Trigonal Pd2Cu3 from first principles

The starting structure is that of Cu (Fm-3m), with 2/5 of the Cu replaced by Pd in one ordered arrangement.

PBE: plane-wave DFT (Quantum ESPRESSO), gave the structure
PET-OMat-S: machine-learned potential, relaxed for itself

Computing times, on virtual CPUs of a shared server
Method | k-points | One run
PBE (Quantum ESPRESSO) | 15×15×15 | 4.7 min on 8 CPUs
PET-OMat-S | n/a | under 1 s on 1 CPU
One run is the wall time to compute the 5-atom cell from scratch, at fixed geometry with those k-points, plus any analysis of its bands, orbitals and charges, which differs between methods.

The density of states is a broadened average over interpolated bands, and can be 20% or more from the value at the Fermi level itself.

Formation energy (eV/atom): PBE gives −0.030, PET-OMat-S gives −0.032
Volume per atom (Å³): PBE gives 13.45, PET-OMat-S gives 13.39
Bulk modulus (GPa): PET-OMat-S gives 150
Density of states at E_F (states/eV per atom): PBE gives 0.54

It has no band gap in PBE, and the states at the Fermi level are mainly Pd d.

A sample of this composition has been made, with a cell that fits Fm-3m (Friedrich et al., 2013).

At 0 K, PET-OMat-S finds no imaginary vibration in a supercell of 80 atoms.

The crystal is trigonal, R-3m (No. 166, hexagonal axes), with a = 2.699 Å, c = 31.981 Å. Its sites are Cu 6c (0, 0, 0.1042), 3b (0, 0, 1/2); Pd 6c (0, 0, 0.2961).